Trigonal SrCa2V2O8 from first principles

The starting structure is that of Sr3Cr2O8 (R-3m), with Cr replaced by V, and the Sr on one of its sites replaced by Ca.

Method
VASP relaxed the atoms and the lattice in PBE+U, with PBE PAW potentials (O, Ca_pv, V_pv, Sr_sv), a 520 eV cutoff, Gaussian smearing of 0.05 eV, U = 3.25 eV on V d and 5×5×5 k-points along the computed cell's own vectors. r2SCAN was run once at that geometry, with no U, from the same starting spins. The spins are collinear and spin–orbit coupling is left out, so no moment has an orbital part. An atom's moment is the part within a sphere round it, so the atoms' moments needn't add up to the cell's.

Computing times, on virtual CPUs of a shared Intel Xeon server
Method | k-points | Work | Runs | Total CPU time
PBE+U (VASP) | 5×5×5 | 1 cell of 13 atoms, relaxed | 5 | 2.1 h
r2SCAN (VASP) | 5×5×5 | 1 cell of 13 atoms, fixed geometry | 1 | 15 min
A total includes any relaxation, mostly from another method's geometry, and further runs for band edges, spin states, other properties or references, whose cells and meshes can differ.

A machine-learned potential finds that the relaxed structure, once disturbed, distorts and gains about 24 meV per atom or more. The PBE+U formation energy is against the pure elements, each relaxed by the same method but with no U on V. It includes the fitted corrections of Wang et al. (2021) that the Materials Project uses: −0.687 eV for each O and −1.700 eV for each V. In a test on known compounds, such values lay typically 0.05 eV per atom from measured enthalpies, and over 0.18 in one case of ten. It doesn't show whether the crystal is stable against other compounds.

Structure
The crystal is trigonal, R-3m (No. 166, hexagonal axes), with a = 5.643 Å, c = 19.322 Å. These and the sites are of the conventional cell, and the computed one has 13 atoms.

Element | Site | Position | Spin moment in PBE+U (μB) | Spin moment in r2SCAN (μB)
O | 18h | 0.1655, 0.3310, 0.1036 | 0.00 | 0.00
O | 6c | 0, 0, 0.3165 | 0.00 | 0.00
Ca | 6c | 0, 0, 0.1977 | 0.00 | 0.00
V | 6c | 0, 0, 0.4062 | 0.00 | 0.00
Sr | 3a | 0, 0, 0 | 0.00 | 0.00

Results
Property | Method and value
Net spin moment of the 13-atom cell | PBE+U gives 0.00 μB, r2SCAN gives 0.01 μB
Formation energy | PBE+U gives −2.997 eV/atom
Volume | PBE+U gives 13.66 Å³ per atom

In PBE+U the state given has no atom with a moment of 0.1 μB or more, and a gap at the computed k-points. Its spins started with sizes of 3 μB on V. The crystal was first relaxed from a start with parallel spins, and two other patterns of signs were then tried at that geometry. Both ended with much the same moments as the first. An order that wasn't tried may lie lower. The relaxation kept the symmetry of the atoms and their starting spins. Any distortions of under 0.02 Å were then averaged out.